Relaxed structures: MgTe

Hydrostatic pressure was applied to MgTe. The atoms and the lattice relaxed at each pressure.

MgTe (P42/mnm), relaxed in LDA (VASP):
{"group": "P4_2/mnm", "cell": {"a": 7.683, "c": 4.594}, "sites": [["Mg", "4f", 0.1698, 0.1698, 0], ["Te", "4g", 0.1916, 0.8084, 0]]}

MgTe (P42/mnm), relaxed in SCAN+rVV10 (VASP):
{"group": "P4_2/mnm", "cell": {"a": 7.736, "c": 4.638}, "sites": [["Mg", "4f", 0.1695, 0.1695, 0], ["Te", "4g", 0.1923, 0.8077, 0]]}

MgTe (P42/mnm), relaxed in optB88-vdW (CP2K):
{"group": "P4_2/mnm", "cell": {"a": 7.877, "c": 4.713}, "sites": [["Mg", "4f", 0.1743, 0.1743, 0], ["Te", "4g", 0.1884, 0.8116, 0]]}

MgTe (P42/mnm), at 0.5 GPa, relaxed in r2SCAN (our DFT code):
{"group": "P4_2/mnm", "cell": {"a": 7.741, "c": 4.634}, "sites": [["Mg", "4f", 0.1694, 0.1694, 0], ["Te", "4g", 0.1923, 0.8077, 0]]}

MgTe (P42/mnm), at 0.5 GPa, relaxed in PBEsol (our DFT code):
{"group": "P4_2/mnm", "cell": {"a": 7.701, "c": 4.626}, "sites": [["Mg", "4f", 0.1698, 0.1698, 0], ["Te", "4g", 0.1922, 0.8078, 0]]}

MgTe (P42/mnm), at 0.5 GPa, relaxed in LDA (VASP):
{"group": "P4_2/mnm", "cell": {"a": 7.627, "c": 4.593}, "sites": [["Mg", "4f", 0.1697, 0.1697, 0], ["Te", "4g", 0.1928, 0.8072, 0]]}

MgTe (P42/mnm), at 0.5 GPa, relaxed in SCAN+rVV10 (VASP):
{"group": "P4_2/mnm", "cell": {"a": 7.687, "c": 4.631}, "sites": [["Mg", "4f", 0.1696, 0.1696, 0], ["Te", "4g", 0.193, 0.807, 0]]}

MgTe (P42/mnm), at 0.5 GPa, relaxed in optB88-vdW (CP2K):
{"group": "P4_2/mnm", "cell": {"a": 7.815, "c": 4.702}, "sites": [["Mg", "4f", 0.1707, 0.1707, 0], ["Te", "4g", 0.1916, 0.8084, 0]]}

MgTe (P42/mnm), at 1 GPa, relaxed in r2SCAN (our DFT code):
{"group": "P4_2/mnm", "cell": {"a": 7.689, "c": 4.631}, "sites": [["Mg", "4f", 0.1692, 0.1692, 0], ["Te", "4g", 0.1933, 0.8067, 0]]}

MgTe (P42/mnm), at 1 GPa, relaxed in PBEsol (our DFT code):
{"group": "P4_2/mnm", "cell": {"a": 7.641, "c": 4.628}, "sites": [["Mg", "4f", 0.1697, 0.1697, 0], ["Te", "4g", 0.1936, 0.8064, 0]]}

MgTe (P42/mnm), at 1 GPa, relaxed in LDA (VASP):
{"group": "P4_2/mnm", "cell": {"a": 7.568, "c": 4.597}, "sites": [["Mg", "4f", 0.1695, 0.1695, 0], ["Te", "4g", 0.1942, 0.8058, 0]]}

MgTe (P42/mnm), at 1 GPa, relaxed in SCAN+rVV10 (VASP):
{"group": "P4_2/mnm", "cell": {"a": 7.641, "c": 4.626}, "sites": [["Mg", "4f", 0.1696, 0.1696, 0], ["Te", "4g", 0.1938, 0.8062, 0]]}

MgTe (P42/mnm), at 1 GPa, relaxed in optB88-vdW (CP2K):
{"group": "P4_2/mnm", "cell": {"a": 7.757, "c": 4.703}, "sites": [["Mg", "4f", 0.1732, 0.1732, 0], ["Te", "4g", 0.1911, 0.8089, 0]]}

MgTe (P42/mnm), at 1.5 GPa, relaxed in r2SCAN (our DFT code):
{"group": "P4_2/mnm", "cell": {"a": 7.636, "c": 4.63}, "sites": [["Mg", "4f", 0.1691, 0.1691, 0], ["Te", "4g", 0.1944, 0.8056, 0]]}

MgTe (P42/mnm), at 1.5 GPa, relaxed in PBEsol (our DFT code):
{"group": "P4_2/mnm", "cell": {"a": 7.576, "c": 4.637}, "sites": [["Mg", "4f", 0.1696, 0.1696, 0], ["Te", "4g", 0.1952, 0.8048, 0]]}

MgTe (P42/mnm), at 1.5 GPa, relaxed in LDA (VASP):
{"group": "P4_2/mnm", "cell": {"a": 7.507, "c": 4.606}, "sites": [["Mg", "4f", 0.1694, 0.1694, 0], ["Te", "4g", 0.1958, 0.8042, 0]]}

MgTe (P42/mnm), at 1.5 GPa, relaxed in SCAN+rVV10 (VASP):
{"group": "P4_2/mnm", "cell": {"a": 7.595, "c": 4.623}, "sites": [["Mg", "4f", 0.1697, 0.1697, 0], ["Te", "4g", 0.1944, 0.8056, 0]]}

MgTe (P42/mnm), at 1.5 GPa, relaxed in optB88-vdW (CP2K):
{"group": "P4_2/mnm", "cell": {"a": 7.695, "c": 4.704}, "sites": [["Mg", "4f", 0.1729, 0.1729, 0], ["Te", "4g", 0.1926, 0.8074, 0]]}
